Relaxed structures: Ge7Sn

Biaxial strain was applied to Ge7Sn in the (0001) plane. Positive strain is tensile. The atoms and the rest of the lattice relaxed, so that the only stress is the imposed one.

Ge7Sn (P3m1), -3% biaxial strain in the (0001) plane, relaxed in PBE (GPAW):
{"group": "P3m1", "cell": {"a": 4.03, "c": 13.793}, "sites": [["Ge", "1a", 0, 0, 0.0796], ["Ge", "1a", 0, 0, 0.4152], ["Ge", "1a", 0, 0, 0.5955], ["Ge", "1a", 0, 0, 0.9006], ["Ge", "1b", "1/3", "2/3", 0.3538], ["Ge", "1c", "2/3", "1/3", 0.6569], ["Ge", "1c", "2/3", "1/3", 0.8392], ["Sn", "1b", "1/3", "2/3", 0.1592]]}

Ge7Sn (P3m1), -1.5% biaxial strain in the (0001) plane, relaxed in PBE (GPAW):
{"group": "P3m1", "cell": {"a": 4.092, "c": 13.684}, "sites": [["Ge", "1a", 0, 0, 0.0808], ["Ge", "1a", 0, 0, 0.4145], ["Ge", "1a", 0, 0, 0.5966], ["Ge", "1a", 0, 0, 0.8999], ["Ge", "1b", "1/3", "2/3", 0.3543], ["Ge", "1c", "2/3", "1/3", 0.656], ["Ge", "1c", "2/3", "1/3", 0.84], ["Sn", "1b", "1/3", "2/3", 0.158]]}

Ge7Sn (P3m1), +1.5% biaxial strain in the (0001) plane, relaxed in PBE (GPAW):
{"group": "P3m1", "cell": {"a": 4.216, "c": 13.535}, "sites": [["Ge", "1a", 0, 0, 0.0828], ["Ge", "1a", 0, 0, 0.4126], ["Ge", "1a", 0, 0, 0.5973], ["Ge", "1a", 0, 0, 0.8991], ["Ge", "1b", "1/3", "2/3", 0.3557], ["Ge", "1c", "2/3", "1/3", 0.6547], ["Ge", "1c", "2/3", "1/3", 0.8416], ["Sn", "1b", "1/3", "2/3", 0.1563]]}

Ge7Sn (P3m1), +3% biaxial strain in the (0001) plane, relaxed in PBE (GPAW):
{"group": "P3m1", "cell": {"a": 4.279, "c": 13.474}, "sites": [["Ge", "1a", 0, 0, 0.0838], ["Ge", "1a", 0, 0, 0.4119], ["Ge", "1a", 0, 0, 0.5976], ["Ge", "1a", 0, 0, 0.8989], ["Ge", "1b", "1/3", "2/3", 0.356], ["Ge", "1c", "2/3", "1/3", 0.6542], ["Ge", "1c", "2/3", "1/3", 0.8423], ["Sn", "1b", "1/3", "2/3", 0.1552]]}

Ge7Sn (P3m1), +3% biaxial strain in the (0001) plane, other dimensions held, relaxed in PBE (GPAW):
{"group": "P3m1", "cell": {"a": 4.279, "c": 13.607}, "sites": [["Ge", "1a", 0, 0, 0.0834], ["Ge", "1a", 0, 0, 0.4123], ["Ge", "1a", 0, 0, 0.5974], ["Ge", "1a", 0, 0, 0.8992], ["Ge", "1b", "1/3", "2/3", 0.3557], ["Ge", "1c", "2/3", "1/3", 0.6545], ["Ge", "1c", "2/3", "1/3", 0.842], ["Sn", "1b", "1/3", "2/3", 0.1555]]}
